Relaxed structures: Sn3Ge7Si2

One point defect at a time was put into Sn3Ge7Si2: Ge vacancy (site 3 of 6); Ge vacancy (site 4 of 6); Ge vacancy (site 6 of 6). The perfect cell has 36 atoms. Its lattice was held, and the atoms relaxed.

Sn3Ge7Si2 (C2), relaxed in LDA (VASP):
{"group": "C2", "cell": {"a": 5.809, "b": 17.526, "c": 5.822, "beta": 90.13}, "sites": [["Ge", "2a", 0, 0.3281, 0], ["Ge", "2a", 0, 0.6803, 0], ["Ge", "2a", 0, 0.9919, 0], ["Ge", "2b", 0, 0.1775, 0.5], ["Ge", "2b", 0, 0.8298, 0.5], ["Ge", "4c", 0.24, 0.9082, 0.761], ["Si", "4c", 0.2493, 0.2537, 0.7445], ["Sn", "2b", 0, 0.4919, 0.5], ["Sn", "4c", 0.2417, 0.0883, 0.2387]]}

A neutral Ge vacancy (site 3 of 6) in Sn3Ge7Si2 (C2), 36-atom cell, relaxed in r2SCAN (our DFT code):
35
Lattice="-5.8476 0 5.847 2.9165 -8.8176 5.8397 2.9165 8.8176 5.8397" pbc="T T T"
Ge -0.002 -2.936 2.921
Si 1.413 4.475 4.338
Ge 1.477 -1.554 4.396
Sn -1.418 1.514 4.446
Ge 2.886 3.192 5.817
Ge 2.904 8.613 5.819
Ge 0.026 -5.625 5.865
Ge 0.008 -0.205 5.863
Ge -0.021 5.8 5.86
Ge -1.447 -1.907 6.951
Sn -4.434 1.514 7.243
Si 1.498 -4.342 7.344
Sn 1.358 1.623 7.276
Ge 1.435 7.263 7.286
Si -1.498 4.5 7.352
Sn -2.782 -0.275 8.588
Ge -2.947 -5.552 8.68
Ge 0.001 -2.969 8.717
Ge 2.914 -5.725 8.761
Sn 2.914 -0.109 8.761
Ge 0.011 3.265 8.849
Ge -2.937 5.849 8.812
Sn -0.154 8.543 8.941
Si -1.437 -4.317 10.177
Sn -1.429 1.564 10.24
Sn 4.47 1.623 10.245
Ge 1.395 -1.596 10.28
Si 1.54 4.597 10.27
Ge -1.489 6.911 10.578
Ge -0.01 -5.665 11.684
Ge -2.915 -3.017 11.669
Ge -0.01 -0.133 11.684
Ge -1.415 -1.596 13.088
Sn 1.41 1.564 13.129
Si -1.559 4.597 13.099

A neutral Ge vacancy (site 3 of 6) in Sn3Ge7Si2 (C2), 36-atom cell, relaxed in PBEsol (our DFT code):
35
Lattice="-5.8411 0 5.8408 2.9139 -8.807 5.8342 2.9139 8.807 5.8342" pbc="T T T"
Si 1.413 4.471 4.332
Ge 1.48 -1.542 4.378
Sn -1.42 1.501 4.448
Ge 2.885 3.202 5.82
Ge 0.024 -5.605 5.851
Ge -0.011 -0.237 5.883
Ge -0.023 5.796 5.854
Ge -1.526 -2.032 6.825
Sn -4.426 1.502 7.229
Si 1.496 -4.336 7.338
Sn 1.335 1.643 7.283
Ge 1.429 7.265 7.292
Si -1.496 4.5 7.352
Sn -2.742 -0.318 8.534
Ge -2.95 -5.503 8.636
Ge -0.023 -2.953 8.682
Ge 2.912 -5.723 8.752
Sn 2.912 -0.106 8.752
Ge -2.909 5.854 8.83
Ge 2.912 5.853 8.752
Ge 0.019 3.304 8.876
Sn -0.189 8.489 8.978
Si -1.436 -4.307 10.159
Sn -1.443 1.568 10.213
Sn 4.488 1.643 10.222
Ge 1.38 -1.595 10.26
Si 1.485 4.692 10.35
Ge -1.406 6.775 10.687
Ge -2.921 8.57 11.628
Ge -0.009 -5.651 11.673
Ge -2.908 -3.011 11.658
Ge -0.009 -0.121 11.673
Si -1.503 4.692 12.995
Ge -1.398 -1.595 13.086
Sn 1.425 1.568 13.133

A neutral Ge vacancy (site 4 of 6) in Sn3Ge7Si2 (C2), 36-atom cell, relaxed in r2SCAN (our DFT code):
35
Lattice="-5.8476 0 5.847 2.9165 -8.8176 5.8397 2.9165 8.8176 5.8397" pbc="T T T"
Ge 1.517 -1.457 4.284
Si 1.387 4.558 4.389
Sn -1.444 1.65 4.469
Ge 2.823 -2.972 5.829
Ge 0.031 -0.087 5.797
Ge 2.875 3.187 5.785
Ge -0.062 -5.64 5.894
Ge -0.029 5.899 5.902
Ge -5.686 -0.101 6.098
Si 1.404 -4.321 7.347
Sn 1.376 1.642 7.261
Ge 1.502 7.255 7.328
Si -1.477 4.557 7.374
Sn -1.648 -1.337 7.518
Sn -4.061 1.44 7.715
Ge -2.973 -5.649 8.813
Ge 2.935 -5.646 8.767
Sn 2.912 -0.065 8.842
Ge -0.1 3.158 8.812
Ge 2.88 5.844 8.821
Ge -0.021 -3.007 8.884
Sn -1.852 1.452 9.9
Si -1.503 -4.358 10.302
Ge 1.35 -1.561 10.331
Si 1.398 4.487 10.265
Ge -1.569 7.239 10.343
Sn 4.51 1.575 10.454
Ge -0.266 -0.107 11.529
Ge -0.092 5.815 11.738
Ge -0.037 -5.651 11.826
Sn 1.213 1.563 13.011
Ge -1.511 -1.582 13.088
Si -1.544 4.47 13.191
Ge -0.071 -2.922 14.629
Sn 2.819 -0.071 14.615

A neutral Ge vacancy (site 4 of 6) in Sn3Ge7Si2 (C2), 36-atom cell, relaxed in PBEsol (our DFT code):
35
Lattice="-5.8411 0 5.8408 2.9139 -8.807 5.8342 2.9139 8.807 5.8342" pbc="T T T"
Ge -0.01 -2.952 2.983
Ge 1.599 -1.376 4.19
Si 1.39 4.54 4.38
Sn -1.414 1.644 4.497
Ge 2.812 -2.948 5.795
Ge 0.02 -0.171 5.8
Ge -0.059 -5.62 5.887
Ge -0.029 5.877 5.897
Ge -5.69 -0.101 6.081
Sn 1.339 1.636 7.227
Si 1.399 -4.294 7.331
Ge 1.501 7.235 7.319
Si -1.481 4.539 7.372
Sn -1.73 -1.271 7.605
Sn -4.065 1.388 7.727
Ge 2.928 -5.637 8.742
Ge -2.967 -5.632 8.802
Sn 2.896 -0.058 8.821
Ge -0.101 3.156 8.824
Sn -0.081 8.743 8.777
Ge -0.036 -2.993 8.865
Sn -1.852 1.4 9.882
Si -1.497 -4.352 10.295
Ge 1.352 -1.568 10.321
Si 1.409 4.503 10.256
Ge -1.561 7.224 10.333
Sn 4.5 1.575 10.436
Ge -0.253 -0.108 11.529
Ge -2.957 3.169 11.608
Ge -0.074 5.824 11.744
Ge -0.054 -5.661 11.832
Sn 1.223 1.564 13.003
Ge -1.511 -1.587 13.073
Si -1.541 4.465 13.172
Ge -0.07 -2.919 14.614

A neutral Ge vacancy (site 6 of 6) in Sn3Ge7Si2 (C2), 36-atom cell, relaxed in r2SCAN (our DFT code):
35
Lattice="-5.8476 0 5.847 2.9165 -8.8176 5.8397 2.9165 8.8176 5.8397" pbc="T T T"
Ge 1.412 -1.595 4.448
Sn -1.423 1.581 4.415
Si 1.539 4.63 4.415
Ge -0.005 -5.671 5.842
Ge -0.005 -0.129 5.842
Ge -0.005 5.842 5.842
Ge 2.917 3.225 5.869
Ge 2.911 8.608 5.867
Ge -1.422 -1.595 7.236
Sn -4.449 1.608 7.223
Si 1.477 -4.326 7.298
Sn 1.413 1.581 7.27
Si -1.549 4.63 7.269
Ge 1.455 7.247 7.32
Sn 3.085 -0.277 8.612
Ge 0.007 -2.991 8.738
Ge -0.069 3.244 8.738
Ge -2.929 -5.724 8.766
Ge 2.976 -5.574 8.786
Sn -2.929 -0.111 8.766
Ge 2.899 5.826 8.786
Sn -0.178 8.54 8.912
Si -1.487 -4.338 10.15
Ge 1.452 -1.57 10.204
Si 1.43 4.492 10.226
Sn 4.412 1.51 10.282
Sn -1.408 1.608 10.308
Ge -1.823 6.91 10.251
Ge -0.01 -5.593 11.655
Ge -2.883 -3.001 11.681
Ge -0.004 -0.21 11.657
Ge -0.057 5.817 11.69
Ge -1.117 -1.908 13.12
Sn 1.411 1.51 13.081
Si -1.454 4.479 13.22

A neutral Ge vacancy (site 6 of 6) in Sn3Ge7Si2 (C2), 36-atom cell, relaxed in PBEsol (our DFT code):
35
Lattice="-5.8411 0 5.8408 2.9139 -8.807 5.8342 2.9139 8.807 5.8342" pbc="T T T"
Si 1.608 4.733 4.314
Sn -1.417 1.617 4.418
Ge 1.432 -1.593 4.457
Ge -0.004 -5.664 5.836
Ge -0.004 -0.128 5.836
Ge 2.898 3.264 5.831
Ge -0.004 5.795 5.836
Ge -1.441 -1.593 7.216
Sn -4.467 1.606 7.174
Si 1.474 -4.321 7.293
Sn 1.408 1.617 7.255
Ge 1.445 7.242 7.303
Si -1.617 4.733 7.359
Sn 3.088 -0.302 8.558
Ge 0.002 -2.981 8.731
Ge -0.087 3.259 8.734
Ge -2.925 -5.708 8.757
Ge 2.993 -5.548 8.773
Sn -2.925 -0.088 8.757
Ge 2.904 5.826 8.776
Sn -0.183 8.505 8.949
Ge -1.92 6.759 10.1
Si -1.485 -4.324 10.155
Ge 1.46 -1.565 10.204
Si 1.431 4.486 10.214
Sn 4.404 1.498 10.263
Sn -1.383 1.606 10.34
Ge -0.079 5.823 11.64
Ge -2.91 8.536 11.641
Ge 0.007 -5.543 11.676
Ge -2.857 -2.984 11.708
Ge -0.026 -0.271 11.706
Sn 1.415 1.498 13.078
Ge -1.016 -2.048 13.248
Si -1.45 4.483 13.193

A neutral Ge vacancy (site 6 of 6) in Sn3Ge7Si2 (C2), 36-atom cell, relaxed in LDA (VASP):
35
Lattice="-5.8158 0 5.8289 2.8979 -8.763 5.8189 2.8979 8.763 5.8189" pbc="T T T"
Si 1.604 4.711 4.304
Ge 1.425 -1.582 4.446
Sn -1.414 1.606 4.406
Ge -0.007 -5.639 5.822
Ge -0.007 -0.122 5.822
Ge 2.881 3.241 5.816
Ge -0.007 5.765 5.822
Ge -1.438 -1.582 7.198
Sn -4.446 1.595 7.161
Sn 1.4 1.606 7.239
Si 1.466 -4.301 7.275
Si -1.617 4.711 7.341
Ge 1.433 7.207 7.286
Sn 3.071 -0.297 8.537
Ge -2.915 -5.685 8.737
Ge -0.002 -2.966 8.708
Sn -2.915 -0.086 8.737
Ge -0.093 3.238 8.711
Ge 2.977 -5.525 8.752
Ge 2.887 5.797 8.756
Sn -0.186 8.466 8.926
Si -1.481 -4.304 10.13
Ge -1.916 6.734 10.078
Ge 1.451 -1.556 10.177
Sn 4.378 1.488 10.236
Si 1.418 4.462 10.189
Sn -1.383 1.595 10.312
Ge 0.003 -5.522 11.648
Ge -0.086 5.795 11.611
Ge -2.903 8.499 11.619
Ge -2.845 -2.968 11.681
Ge -0.028 -0.264 11.673
Sn 1.405 1.488 13.046
Ge -1.015 -2.029 13.214
Si -1.45 4.459 13.162
